Relaxed structures: PtCu4

Films of PtCu4 were cut with (110) or (101) faces. Each has the bulk's composition, and bare surfaces. Indices refer to the conventional cell of the ordered crystal (I4/mmm). On the tetragonal axes of the simpler crystal in which Cu and Pt aren't told apart, (110) is of the type {110} and (101) is of the type {501}. The in-plane lattice was held at the bulk's, and all atoms relaxed.

The (101) surface of PtCu4 (I4/mmm), 10.8 Å film, relaxed in r2SCAN:
20
Lattice="2.7883 0 0 -1.3942 8.0004 0 0 0 23.2184" pbc="T T F"
Cu 1.394 1.694 6.62
Cu 1.394 4.246 6.879
Pt 1.394 7.705 7.425
Cu 0 2.834 8.258
Cu 0 5.685 8.272
Cu 1.394 0.974 9.189
Cu 1.394 4.213 9.776
Pt 1.394 6.906 10.155
Cu 0 2.373 10.733
Cu 0 5.216 11.547
Cu 1.394 0.548 11.671
Cu 1.394 3.391 12.486
Pt 1.394 6.858 13.064
Cu 0 1.552 13.442
Cu 0 4.79 14.03
Cu 1.394 0.08 14.946
Cu 1.394 2.93 14.961
Pt 1.394 6.06 15.793
Cu 0 1.518 16.339
Cu 0 4.07 16.598

The (101) surface of PtCu4 (I4/mmm), 10.8 Å film, relaxed in PBEsol:
20
Lattice="2.7389 0 0 -1.3694 8.1929 0 0 0 23.2184" pbc="T T F"
Cu 1.369 1.67 6.718
Cu 1.369 4.259 6.97
Pt 1.369 7.836 7.476
Cu 0 2.848 8.343
Cu 0 5.791 8.296
Cu 1.369 0.95 9.223
Cu 1.369 4.302 9.814
Pt 1.369 7.054 10.165
Cu 0 2.396 10.762
Cu 0 5.37 11.554
Cu 1.369 0.533 11.664
Cu 1.369 3.507 12.456
Pt 1.369 7.042 13.054
Cu 0 1.601 13.404
Cu 0 4.953 13.995
Cu 1.369 0.112 14.922
Cu 1.369 3.055 14.875
Pt 1.369 6.26 15.743
Cu 0 1.643 16.248
Cu 0 4.233 16.501
